Relaxed structures: VMo3

In VMo3, one V atom in 8 was replaced by Ti, Cr or Nb. All runs used one cell of 32 atoms, in which the atoms and the lattice relaxed.

VMo3 (Fm-3m), relaxed in HSE06:
{"group": "Fm-3m", "cell": {"a": 6.18}, "sites": [["Mo", "4b", 0, 0, 0.5], ["Mo", "8c", 0.25, 0.25, 0.25], ["V", "4a", 0, 0, 0]]}

VMo3 (Fm-3m), relaxed in HISS:
{"group": "Fm-3m", "cell": {"a": 6.166}, "sites": [["Mo", "4b", 0, 0, 0.5], ["Mo", "8c", 0.25, 0.25, 0.25], ["V", "4a", 0, 0, 0]]}

Ti substituting for V in VMo3 (Fm-3m), 1 in 8, relaxed in r2SCAN:
{"group": "Fm-3m", "cell": {"a": 12.448}, "sites": [["Mo", "8c", 0.25, 0.25, 0.25], ["Mo", "24e", 0, 0, 0.2501], ["Mo", "32f", 0.1247, 0.1247, 0.3753], ["Mo", "32f", 0.1262, 0.1262, 0.1262], ["Ti", "4a", 0, 0, 0], ["V", "4b", 0, 0, 0.5], ["V", "24d", 0, 0.25, 0.25]]}

Ti substituting for V in VMo3 (Fm-3m), 1 in 8, relaxed in PBEsol:
{"group": "Fm-3m", "cell": {"a": 12.366}, "sites": [["Mo", "8c", 0.25, 0.25, 0.25], ["Mo", "24e", 0, 0, 0.2501], ["Mo", "32f", 0.1247, 0.1247, 0.3753], ["Mo", "32f", 0.1261, 0.1261, 0.1261], ["Ti", "4a", 0, 0, 0], ["V", "4b", 0, 0, 0.5], ["V", "24d", 0, 0.25, 0.25]]}

Ti substituting for V in VMo3 (Fm-3m), 1 in 8, relaxed in HSE06:
{"group": "Fm-3m", "cell": {"a": 12.382}, "sites": [["Mo", "8c", 0.25, 0.25, 0.25], ["Mo", "24e", 0, 0, 0.25], ["Mo", "32f", 0.1246, 0.1246, 0.3754], ["Mo", "32f", 0.1263, 0.1263, 0.1263], ["Ti", "4a", 0, 0, 0], ["V", "4b", 0, 0, 0.5], ["V", "24d", 0, 0.25, 0.25]]}

Ti substituting for V in VMo3 (Fm-3m), 1 in 8, relaxed in HISS:
{"group": "Fm-3m", "cell": {"a": 12.353}, "sites": [["Mo", "8c", 0.25, 0.25, 0.25], ["Mo", "24e", 0, 0, 0.2499], ["Mo", "32f", 0.1246, 0.1246, 0.3754], ["Mo", "32f", 0.1265, 0.1265, 0.1265], ["Ti", "4a", 0, 0, 0], ["V", "4b", 0, 0, 0.5], ["V", "24d", 0, 0.25, 0.25]]}

Cr substituting for V in VMo3 (Fm-3m), 1 in 8, relaxed in r2SCAN:
{"group": "Fm-3m", "cell": {"a": 12.412}, "sites": [["Cr", "4a", 0, 0, 0], ["Mo", "8c", 0.25, 0.25, 0.25], ["Mo", "24e", 0, 0, 0.2499], ["Mo", "32f", 0.1244, 0.1244, 0.1244], ["Mo", "32f", 0.1252, 0.1252, 0.3748], ["V", "4b", 0, 0, 0.5], ["V", "24d", 0, 0.25, 0.25]]}

Cr substituting for V in VMo3 (Fm-3m), 1 in 8, relaxed in PBEsol:
{"group": "Fm-3m", "cell": {"a": 12.331}, "sites": [["Cr", "4a", 0, 0, 0], ["Mo", "8c", 0.25, 0.25, 0.25], ["Mo", "24e", 0, 0, 0.2498], ["Mo", "32f", 0.1245, 0.1245, 0.1245], ["Mo", "32f", 0.1252, 0.1252, 0.3748], ["V", "4b", 0, 0, 0.5], ["V", "24d", 0, 0.25, 0.25]]}

Cr substituting for V in VMo3 (Fm-3m), 1 in 8, relaxed in HSE06:
{"group": "Fm-3m", "cell": {"a": 12.349}, "sites": [["Cr", "4a", 0, 0, 0], ["Mo", "8c", 0.25, 0.25, 0.25], ["Mo", "24e", 0, 0, 0.25], ["Mo", "32f", 0.1242, 0.1242, 0.1242], ["Mo", "32f", 0.1252, 0.1252, 0.3748], ["V", "4b", 0, 0, 0.5], ["V", "24d", 0, 0.25, 0.25]]}

Cr substituting for V in VMo3 (Fm-3m), 1 in 8, relaxed in HISS:
{"group": "Fm-3m", "cell": {"a": 12.322}, "sites": [["Cr", "4a", 0, 0, 0], ["Mo", "8c", 0.25, 0.25, 0.25], ["Mo", "24e", 0, 0, 0.2501], ["Mo", "32f", 0.1242, 0.1242, 0.1242], ["Mo", "32f", 0.1252, 0.1252, 0.3748], ["V", "4b", 0, 0, 0.5], ["V", "24d", 0, 0.25, 0.25]]}

Nb substituting for V in VMo3 (Fm-3m), 1 in 8, relaxed in r2SCAN:
{"group": "Fm-3m", "cell": {"a": 12.468}, "sites": [["Mo", "8c", 0.25, 0.25, 0.25], ["Mo", "24e", 0, 0, 0.2515], ["Mo", "32f", 0.1248, 0.1248, 0.3752], ["Mo", "32f", 0.1264, 0.1264, 0.1264], ["Nb", "4a", 0, 0, 0], ["V", "4b", 0, 0, 0.5], ["V", "24d", 0, 0.25, 0.25]]}

Nb substituting for V in VMo3 (Fm-3m), 1 in 8, relaxed in PBEsol:
{"group": "Fm-3m", "cell": {"a": 12.386}, "sites": [["Mo", "8c", 0.25, 0.25, 0.25], ["Mo", "24e", 0, 0, 0.2515], ["Mo", "32f", 0.1248, 0.1248, 0.3752], ["Mo", "32f", 0.1263, 0.1263, 0.1263], ["Nb", "4a", 0, 0, 0], ["V", "4b", 0, 0, 0.5], ["V", "24d", 0, 0.25, 0.25]]}

Nb substituting for V in VMo3 (Fm-3m), 1 in 8, relaxed in HSE06:
{"group": "Fm-3m", "cell": {"a": 12.401}, "sites": [["Mo", "8c", 0.25, 0.25, 0.25], ["Mo", "24e", 0, 0, 0.2514], ["Mo", "32f", 0.1247, 0.1247, 0.3753], ["Mo", "32f", 0.1265, 0.1265, 0.1265], ["Nb", "4a", 0, 0, 0], ["V", "4b", 0, 0, 0.5], ["V", "24d", 0, 0.25, 0.25]]}

Nb substituting for V in VMo3 (Fm-3m), 1 in 8, relaxed in HISS:
{"group": "Fm-3m", "cell": {"a": 12.374}, "sites": [["Mo", "8c", 0.25, 0.25, 0.25], ["Mo", "24e", 0, 0, 0.2513], ["Mo", "32f", 0.1247, 0.1247, 0.3753], ["Mo", "32f", 0.1266, 0.1266, 0.1266], ["Nb", "4a", 0, 0, 0], ["V", "4b", 0, 0, 0.5], ["V", "24d", 0, 0.25, 0.25]]}
